Fe3Ni20B6 (Fm-3m)

The starting structure is Materials Project mp-1193589.

VASP relaxed the atoms and the lattice in PBE, with PBE PAW potentials (B, Fe_pv, Ni_pv), a 520 eV cutoff, Gaussian smearing of 0.1 eV and 5×5×5 k-points along the computed cell's own vectors. The spins are collinear and spin–orbit coupling is left out, so no moment has an orbital part. An atom's moment is the part within a sphere round it, so the atoms' moments needn't add up to the cell's. In a test, such moments on V to Ni lay typically 0.2 to 0.4 μB from measured ordered moments. In a test, a search of spin orders like the one below ended with antiparallel spins for three in four known antiferromagnets, and with parallel ones for seven in eight ferromagnets.

Computing times, on virtual CPUs of a shared server
Method | k-points | Work | Runs | Total CPU time
PBE (VASP) | 5×5×5 | 1 cell of 29 atoms, relaxed | 4 | 3.3 h
A total includes any relaxation, mostly from another method's geometry, and further runs for band edges, spin states, other properties or references, whose cells and meshes can differ.

The PBE formation energy is against the pure elements, each relaxed by the same method, and has no fitted corrections. In a test on known compounds, such values lay typically 0.05 eV per atom from measured enthalpies, and over 0.18 in one case of ten. It doesn't show whether the crystal is stable against other compounds.

The crystal is cubic, Fm-3m (No. 225), with a = 10.445 Å. These and the sites are of the conventional cell, and the computed one has 29 atoms.

Element | Site | Position | Spin moment in PBE (μB)
B | 24e | 0, 0, 0.2721 | −0.01
Fe | 4a | 0, 0, 0 | 2.86
Fe | 8c | 1/4, 1/4, 1/4 | 3.14
Ni | 48h | 0, 0.1693, 0.1693 | 0.17
Ni | 32f | 0.1180, 0.1180, 0.3820 | 0.24

Property | Method and value
Net spin moment of the 29-atom cell | PBE gives 12.69 μB
Formation energy | PBE gives −0.229 eV/atom
Volume | PBE gives 9.82 Å³ per atom

In PBE the state given has parallel spins, and no gap or one of under 0.1 eV. Its spins started with sizes of 3 μB on Fe and 1.5 μB on Ni. The crystal was first relaxed from a start with parallel spins, and two other patterns of signs were then tried at that geometry. The first state is the one given. The nearest other had antiparallel spins that don't cancel, with a net moment of 4.68 μB for this cell, and lay 33 meV per atom of Fe above it. An order that wasn't tried may lie lower. The relaxation kept the symmetry of the atoms and their starting spins. Any distortions of under 0.02 Å were then averaged out.